Relaxed structures: AuSbTe

In AuSbTe, every Au atom was replaced by Cu or Ag. Each began in the structure of AuSbTe, and the atoms and the lattice relaxed within its symmetry.

CuSbTe (C2/c), relaxed in PBEsol (doubtful: two programs disagree under PBEsol):
{"group": "C2/c", "cell": {"a": 11.736, "b": 4.131, "c": 12.304, "beta": 111.14}, "sites": [["Cu", "8f", 0.1392, 0.2511, 0.1297], ["Sb", "8f", 0.0193, 0.2167, 0.9056], ["Te", "8f", 0.2031, 0.1978, 0.3535]]}

AgSbTe (C2/c), relaxed in PBEsol (doubtful: two programs disagree under PBEsol):
{"group": "C2/c", "cell": {"a": 11.93, "b": 4.439, "c": 12.468, "beta": 103.53}, "sites": [["Ag", "8f", 0.1361, 0.2503, 0.1312], ["Sb", "8f", 0.0268, 0.2056, 0.9105], ["Te", "8f", 0.1938, 0.1853, 0.3552]]}

CuSbTe (C2/c), held on the lattice of AuSbTe, relaxed in r2SCAN (doubtful: two programs disagree under PBEsol):
{"group": "C2/c", "cell": {"a": 12.097, "b": 4.668, "c": 12.559, "beta": 105.87}, "sites": [["Cu", "8f", 0.1458, 0.1506, 0.1362], ["Sb", "8f", 0.0295, 0.2104, 0.9259], ["Te", "8f", 0.204, 0.0733, 0.3493]]}

CuSbTe (C2/c), held on the lattice of AuSbTe, relaxed in PBEsol (doubtful: two programs disagree under PBEsol):
{"group": "C2/c", "cell": {"a": 12.09, "b": 4.328, "c": 12.353, "beta": 106.39}, "sites": [["Cu", "8f", 0.1364, 0.2216, 0.1325], ["Sb", "8f", 0.025, 0.2148, 0.9148], ["Te", "8f", 0.2005, 0.1395, 0.349]]}
